Relaxed structures: Rb2K2AgAuP2

In Rb2K2AgAuP2, every P atom was replaced by As or Sb. Each began in the structure of Rb2K2AgAuP2, and the atoms and the lattice relaxed within its symmetry.

Rb2K2AgAuAs2 (Pm), relaxed in PBEsol (VASP):
{"group": "Pm", "cell": {"a": 6.403, "b": 12.302, "c": 6.408, "beta": 105.17}, "sites": [["Ag", "2c", 0.3271, 0.378, 0.6744], ["As", "1a", 0.0849, 0, 0.4193], ["As", "1b", 0.0726, 0.5, 0.4108], ["As", "2c", 0.5864, 0.251, 0.9238], ["Au", "2c", 0.3242, 0.1301, 0.672], ["K", "1a", 0.5056, 0, 0.1856], ["K", "1b", 0.5123, 0.5, 0.1999], ["K", "2c", 0.8056, 0.2483, 0.4914], ["Rb", "1a", 0.8492, 0, 0.8479], ["Rb", "1b", 0.8561, 0.5, 0.8547], ["Rb", "2c", 0.1482, 0.2485, 0.1474]]}

Rb2K2AgAuAs2 (Pm), relaxed in r2SCAN (VASP):
{"group": "Pm", "cell": {"a": 6.449, "b": 12.467, "c": 6.457, "beta": 105.0}, "sites": [["Ag", "2c", 0.3273, 0.3786, 0.6746], ["As", "1a", 0.0882, 0, 0.4223], ["As", "1b", 0.0732, 0.5, 0.4118], ["As", "2c", 0.5845, 0.251, 0.9222], ["Au", "2c", 0.3241, 0.1308, 0.6719], ["K", "1a", 0.5061, 0, 0.1834], ["K", "1b", 0.5137, 0.5, 0.1997], ["K", "2c", 0.8063, 0.2478, 0.4904], ["Rb", "1a", 0.8488, 0, 0.8489], ["Rb", "1b", 0.8558, 0.5, 0.8558], ["Rb", "2c", 0.147, 0.2483, 0.148]]}

Rb2K2AgAuSb2 (Pm), relaxed in PBEsol (VASP):
{"group": "Pm", "cell": {"a": 6.7, "b": 12.879, "c": 6.702, "beta": 105.86}, "sites": [["Ag", "2c", 0.3265, 0.3791, 0.6767], ["Au", "2c", 0.3195, 0.1341, 0.6727], ["K", "1a", 0.4957, 0, 0.1667], ["K", "1b", 0.5056, 0.5, 0.1907], ["K", "2c", 0.8183, 0.2485, 0.4994], ["Rb", "1a", 0.8321, 0, 0.8353], ["Rb", "1b", 0.8485, 0.5, 0.844], ["Rb", "2c", 0.1598, 0.2481, 0.1587], ["Sb", "1a", 0.0792, 0, 0.4154], ["Sb", "1b", 0.0649, 0.5, 0.4028], ["Sb", "2c", 0.5947, 0.2525, 0.9332]]}

Rb2K2AgAuSb2 (Pm), relaxed in r2SCAN (VASP):
{"group": "Pm", "cell": {"a": 6.76, "b": 13.119, "c": 6.762, "beta": 105.76}, "sites": [["Ag", "2c", 0.3225, 0.12, 0.6729], ["Au", "2c", 0.3267, 0.3661, 0.6808], ["K", "1a", 0.8101, 0, 0.4932], ["K", "1b", 0.8368, 0.5, 0.5048], ["K", "2c", 0.5013, 0.252, 0.1792], ["Rb", "1a", 0.1554, 0, 0.1529], ["Rb", "1b", 0.1647, 0.5, 0.1704], ["Rb", "2c", 0.8396, 0.2521, 0.8407], ["Sb", "1a", 0.5956, 0, 0.9335], ["Sb", "1b", 0.5816, 0.5, 0.9179], ["Sb", "2c", 0.0697, 0.2476, 0.408]]}

Rb2K2AgAuAs2 (Pm), held on the lattice of Rb2K2AgAuP2, relaxed in HSE06 (VASP):
{"group": "Pm", "cell": {"a": 6.356, "b": 12.399, "c": 6.36, "beta": 105.46}, "sites": [["Ag", "2c", 0.3266, 0.3774, 0.6737], ["As", "1a", 0.0824, 0, 0.4178], ["As", "1b", 0.0698, 0.5, 0.4082], ["As", "2c", 0.5882, 0.2502, 0.9259], ["Au", "2c", 0.3252, 0.1291, 0.6724], ["K", "1a", 0.5101, 0, 0.1916], ["K", "1b", 0.5141, 0.5, 0.2013], ["K", "2c", 0.8025, 0.248, 0.4882], ["Rb", "1a", 0.8525, 0, 0.851], ["Rb", "1b", 0.856, 0.5, 0.8543], ["Rb", "2c", 0.1471, 0.2484, 0.1457]]}

Rb2K2AgAuAs2 (Pm), held on the lattice of Rb2K2AgAuP2, relaxed in PBEsol (VASP):
{"group": "Pm", "cell": {"a": 6.274, "b": 12.139, "c": 6.278, "beta": 105.47}, "sites": [["Ag", "2c", 0.327, 0.3776, 0.6749], ["As", "1a", 0.0768, 0, 0.4119], ["As", "1b", 0.0676, 0.5, 0.4055], ["As", "2c", 0.5925, 0.2506, 0.9298], ["Au", "2c", 0.3237, 0.1294, 0.6722], ["K", "1a", 0.5071, 0, 0.1892], ["K", "1b", 0.5122, 0.5, 0.2004], ["K", "2c", 0.804, 0.2483, 0.4907], ["Rb", "1a", 0.8508, 0, 0.8478], ["Rb", "1b", 0.8559, 0.5, 0.8526], ["Rb", "2c", 0.1496, 0.2487, 0.1466]]}

Rb2K2AgAuAs2 (Pm), held on the lattice of Rb2K2AgAuP2, relaxed in r2SCAN (VASP):
{"group": "Pm", "cell": {"a": 6.327, "b": 12.299, "c": 6.331, "beta": 105.35}, "sites": [["Ag", "2c", 0.3272, 0.3782, 0.675], ["As", "1a", 0.0802, 0, 0.4155], ["As", "1b", 0.0686, 0.5, 0.4068], ["As", "2c", 0.5903, 0.2507, 0.928], ["Au", "2c", 0.3235, 0.1302, 0.6721], ["K", "1a", 0.5076, 0, 0.1874], ["K", "1b", 0.5135, 0.5, 0.1998], ["K", "2c", 0.8049, 0.2479, 0.4897], ["Rb", "1a", 0.8496, 0, 0.8489], ["Rb", "1b", 0.8555, 0.5, 0.8535], ["Rb", "2c", 0.1485, 0.2485, 0.1472]]}
